Crystal record: Cd2HfSnO6 (I4/m)

This crystal was built from Sr2HfSnO6 (I4/m; itself made from SrSnO3 by substitution) by replacing Sr by Cd.

VASP relaxed the cell in PBE, with PBE PAW potentials (O, Cd, Sn_d, Hf_pv), a 520 eV cutoff, Gaussian smearing of 0.02 eV. That geometry also served for the hybrid HSE06@PBE (GPAW) and r2SCAN (VASP). A copy was also relaxed with the machine-learned potential MACE-MPA-0.

Computing times, on virtual CPUs of a shared server
Method | k-points | One run
PBE (VASP) | 6×6×6 | not given
r2SCAN (VASP) | 6×6×6 | not given
HSE06@PBE (GPAW) | 3×3×3 | 2.2 min on 4 CPUs
MACE-MPA-0 | n/a | under 1 s on 1 CPU
One run is the wall time to compute the 10-atom cell from scratch, at fixed geometry with those k-points, plus any analysis of its bands, orbitals and charges, which differs between methods.

A machine-learned potential finds that this structure, once disturbed, distorts and gains at least 89 meV per atom.

data_Cd2HfSnO6
_symmetry_space_group_name_H-M 'I4/m'
_symmetry_Int_Tables_number 87
_cell_length_a 5.677
_cell_length_b 5.677
_cell_length_c 8.037
_cell_angle_alpha 90
_cell_angle_beta 90
_cell_angle_gamma 90
loop_
_atom_site_label
_atom_site_fract_x
_atom_site_fract_y
_atom_site_fract_z
O1 0.1706 0.3291 0
O2 0 0 0.2494
Cd1 0 0.5 0.25
Sn1 0 0 0
Hf1 0 0 0.5

Hf has 6 O at 2.01 to 2.11 Å; Cd has 8 O at 2.43 to 2.84 Å; Sn has 6 O at 2.00 to 2.10 Å.

Property | Method and value
Band gap (eV) | PBE gives 1.12, HSE06@PBE gives 2.45, r2SCAN gives 1.60
Formation energy (eV/atom) | PBE gives −1.882, MACE-MPA-0 gives −2.044
Volume per atom (Å³) | PBE gives 12.95, MACE-MPA-0 gives 12.89
Harmonic-mean electron mass (m_e) | PBE gives 0.234

In PBE the gap is direct; the valence edge is mainly O p; the conduction edge is mainly Cd s and O s.

At 0 K, MACE-MPA-0 finds it unstable, with imaginary vibration at the zone centre (down to 189i cm⁻¹).